Relaxed structures: CoNi

In CoNi at 20 GPa, every Ni atom was replaced by Cu, Pd or Pt. Each began in the structure of CoNi, and the atoms and the lattice relaxed at 20 GPa within its symmetry.

CoNi (Pmma), at 20 GPa, spin-polarized, relaxed in PBEsol:
{"group": "Pmma", "cell": {"a": 3.888, "b": 2.381, "c": 4.188}, "sites": [["Co", "2e", 0.25, 0, 0.8385], ["Ni", "2f", 0.25, 0.5, 0.3379]]}

CoNi (Pmma), at 20 GPa, spin-polarized, relaxed in r2SCAN:
{"group": "Pmma", "cell": {"a": 3.912, "b": 2.378, "c": 4.24}, "sites": [["Co", "2e", 0.25, 0, 0.8408], ["Ni", "2f", 0.25, 0.5, 0.3411]]}

CoNi (Pmma), at 20 GPa, spin-polarized, relaxed in HSE06:
{"group": "Pmma", "cell": {"a": 3.93, "b": 2.383, "c": 4.294}, "sites": [["Co", "2e", 0.25, 0, 0.8445], ["Ni", "2f", 0.25, 0.5, 0.3443]]}

CoCu (Pmma), at 20 GPa, spin-polarized, relaxed in PBEsol:
{"group": "Pmma", "cell": {"a": 3.967, "b": 2.367, "c": 4.278}, "sites": [["Co", "2e", 0.25, 0, 0.8558], ["Cu", "2f", 0.25, 0.5, 0.3488]]}

CoCu (Pmma), at 20 GPa, spin-polarized, relaxed in r2SCAN:
{"group": "Pmma", "cell": {"a": 4.001, "b": 2.37, "c": 4.332}, "sites": [["Co", "2e", 0.25, 0, 0.8599], ["Cu", "2f", 0.25, 0.5, 0.3532]]}

CoCu (Pmma), at 20 GPa, spin-polarized, relaxed in HSE06 (doubtful):
{"group": "Pmma", "cell": {"a": 4.104, "b": 2.407, "c": 4.367}, "sites": [["Co", "2e", 0.25, 0, 0.8519], ["Cu", "2f", 0.25, 0.5, 0.3521]]}

CoPd (Pmma), at 20 GPa, spin-polarized, relaxed in PBEsol:
{"group": "Pmma", "cell": {"a": 4.123, "b": 2.577, "c": 4.429}, "sites": [["Co", "2e", 0.25, 0, 0.8397], ["Pd", "2f", 0.25, 0.5, 0.3246]]}

CoPd (Pmma), at 20 GPa, spin-polarized, relaxed in r2SCAN:
{"group": "Pmma", "cell": {"a": 4.153, "b": 2.581, "c": 4.501}, "sites": [["Co", "2e", 0.25, 0, 0.843], ["Pd", "2f", 0.25, 0.5, 0.327]]}

CoPd (Pmma), at 20 GPa, spin-polarized, relaxed in HSE06:
{"group": "Pmma", "cell": {"a": 4.24, "b": 2.644, "c": 4.508}, "sites": [["Co", "2e", 0.25, 0, 0.8297], ["Pd", "2f", 0.25, 0.5, 0.3204]]}

CoPt (Pmma), at 20 GPa, spin-polarized, relaxed in PBEsol:
{"group": "Pmma", "cell": {"a": 4.162, "b": 2.619, "c": 4.445}, "sites": [["Co", "2e", 0.25, 0, 0.8338], ["Pt", "2f", 0.25, 0.5, 0.319]]}

CoPt (Pmma), at 20 GPa, spin-polarized, relaxed in r2SCAN:
{"group": "Pmma", "cell": {"a": 4.19, "b": 2.633, "c": 4.497}, "sites": [["Co", "2e", 0.25, 0, 0.837], ["Pt", "2f", 0.25, 0.5, 0.3203]]}

CoPt (Pmma), at 20 GPa, spin-polarized, relaxed in HSE06:
{"group": "Pmma", "cell": {"a": 4.279, "b": 2.685, "c": 4.505}, "sites": [["Co", "2e", 0.25, 0, 0.8239], ["Pt", "2f", 0.25, 0.5, 0.3158]]}
